Trigonal In3Ga4P2As5 from first principles

The starting structure is that of GaAs (F-43m), with 3/7 of the Ga replaced by In and 2/7 of the As replaced by P in one ordered arrangement.

r2SCAN: meta-GGA DFT (VASP), gave the structure
PBEsol: plane-wave DFT (VASP), relaxed for itself
PET-OMAD-S: machine-learned potential, relaxed for itself

Computing times, on virtual CPUs of a shared Intel Xeon server
Method | k-points | One run
r2SCAN (VASP) | 7×7×7 | 3 min on 12 CPUs
PBEsol (VASP) | 7×7×7 | 2.3 min on 6 CPUs
PET-OMAD-S | n/a | under 1 s on 1 CPU
One run is the wall time to compute the 14-atom cell from scratch, at fixed geometry with those k-points, plus any analysis of its bands, orbitals and charges, which differs between methods.

The formation energy's elemental references include orthorhombic P.

data_In3Ga4P2As5
_symmetry_space_group_name_H-M 'R3m'
_symmetry_Int_Tables_number 160
_cell_length_a 4.097
_cell_length_b 4.097
_cell_length_c 70.526
_cell_angle_alpha 90
_cell_angle_beta 90
_cell_angle_gamma 120
loop_
_atom_site_label
_atom_site_fract_x
_atom_site_fract_y
_atom_site_fract_z
P1 0 0 0.8237
P2 0 0 0.6773
Ga1 0 0 0.0006
Ga2 0 0 0.288
Ga3 0 0 0.8571
Ga4 0 0 0.7108
As1 0 0 0.9657
As2 0 0 0.2533
As3 0 0 0.535
As4 0 0 0.1071
As5 0 0 0.3887
In1 0 0 0.5723
In2 0 0 0.1443
In3 0 0 0.426

At 0 K, PET-OMAD-S finds no imaginary vibration in a supercell of 56 atoms.

Property | r2SCAN | PBEsol | PET-OMAD-S
Formation energy (eV/atom) | −0.400 | −0.245 | −0.249
Bulk modulus (GPa) | n/a | n/a | 62

mBJ in the program VASP has no result, as it failed a test of convergence. The tight-binding model GFN1-xTB has no result, as it failed a test of convergence.